Relaxed structures: Ag2V4O11

The amount of S in Ag2V4O11 was varied, by putting it in place of one O atom (site 2 of 6) in cells of 34 and 17 atoms. In each cell the atoms and the lattice relaxed.

Ag2V4O11 (C2/m), relaxed in HSE06:
{"group": "C2/m", "cell": {"a": 15.612, "b": 3.518, "c": 9.586, "beta": 127.53}, "sites": [["Ag", "4i", 0.1234, 0, 0.737], ["O", "2a", 0, 0, 0], ["O", "4i", 0.0057, 0.5, 0.3215], ["O", "4i", 0.1503, 0.5, 0.2189], ["O", "4i", 0.1638, 0, 0.4072], ["O", "4i", 0.1747, 0, 0.0244], ["O", "4i", 0.185, 0.5, 0.6406], ["V", "4i", 0.134, 0.5, 0.4252], ["V", "4i", 0.1424, 0, 0.152]]}

Ag2V4O11 (C2/m), relaxed in PBEsol:
{"group": "C2/m", "cell": {"a": 15.097, "b": 3.542, "c": 9.24, "beta": 126.3}, "sites": [["Ag", "4i", 0.1076, 0, 0.7096], ["O", "2a", 0, 0, 0], ["O", "4i", 0.0026, 0.5, 0.3181], ["O", "4i", 0.1536, 0.5, 0.2161], ["O", "4i", 0.1674, 0, 0.4131], ["O", "4i", 0.1747, 0, 0.0041], ["O", "4i", 0.183, 0.5, 0.6499], ["V", "4i", 0.1364, 0.5, 0.426], ["V", "4i", 0.146, 0, 0.1455]]}

Ag2V4O11 (C2/m), relaxed in r2SCAN:
{"group": "C2/m", "cell": {"a": 15.272, "b": 3.542, "c": 9.442, "beta": 127.23}, "sites": [["Ag", "4i", 0.1166, 0, 0.7249], ["O", "2a", 0, 0, 0], ["O", "4i", 0.0006, 0.5, 0.312], ["O", "4i", 0.1535, 0.5, 0.2179], ["O", "4i", 0.1652, 0, 0.4092], ["O", "4i", 0.178, 0, 0.0167], ["O", "4i", 0.1814, 0.5, 0.6418], ["V", "4i", 0.1338, 0.5, 0.4223], ["V", "4i", 0.1461, 0, 0.1497]]}

S substituting for O (site 2 of 6) in Ag2V4O11 (C2/m), 9.09% S, relaxed in HSE06:
17
Lattice="0 -3.5182 0 -9.2519 1.7591 0.2163 -1.9684 -1.7591 -7.9504" pbc="T T T"
O -7.681 -3.518 -7.35
Ag -5.849 -1.759 -6.818
V -9.064 -3.518 -6.503
O -9.396 -1.759 -6.324
O -5.162 -3.518 -5.3
S -2.553 -1.759 -4.754
O -8.526 0 -4.724
V -3.861 -3.518 -4.325
V -8.712 0 -3.033
O -9.27 -1.759 -2.786
O -4.339 0 -2.761
O -7.234 0 -2.416
Ag -5.64 -1.759 -1.899
O -0.648 -1.759 -1.653
V -0.613 -3.518 -1.025
O -1.951 0 -0.16
O -8.513 -1.759 0.172

S substituting for O (site 2 of 6) in Ag2V4O11 (C2/m), 9.09% S, relaxed in PBEsol:
17
Lattice="0 -3.5093 0 -8.8443 1.7547 0.2289 -1.8678 -1.7547 -7.8093" pbc="T T T"
O -7.215 -3.509 -7.297
Ag -5.711 -1.755 -6.597
V -8.611 -3.509 -6.395
O -8.947 -1.755 -6.197
O -4.967 -3.509 -5.21
S -2.335 -1.755 -4.734
O -7.99 0 -4.639
V -3.627 -3.509 -4.248
V -8.317 0 -2.955
O -8.88 -1.755 -2.746
O -4.07 0 -2.639
O -6.849 0 -2.221
Ag -5.35 -1.755 -1.963
O -0.783 -1.755 -1.655
V -0.711 -3.509 -1.011
O -2.021 0 -0.067
O -8.158 -1.755 0.157

S substituting for O (site 2 of 6) in Ag2V4O11 (C2/m), 9.09% S, relaxed in r2SCAN:
17
Lattice="0 -3.5187 0 -8.9138 1.7594 0.2362 -1.877 -1.7594 -7.8495" pbc="T T T"
O -7.31 -3.519 -7.312
Ag -5.745 -1.759 -6.622
V -8.7 -3.519 -6.42
O -9.04 -1.759 -6.222
O -5.016 -3.519 -5.176
S -2.369 -1.759 -4.78
O -8.054 0 -4.668
V -3.651 -3.519 -4.259
V -8.371 0 -2.981
O -8.937 -1.759 -2.774
O -4.051 0 -2.65
O -6.912 0 -2.256
Ag -5.364 -1.759 -1.889
O -0.767 -1.759 -1.676
V -0.71 -3.519 -1.032
O -2.018 0 -0.093
O -8.226 -1.759 0.141
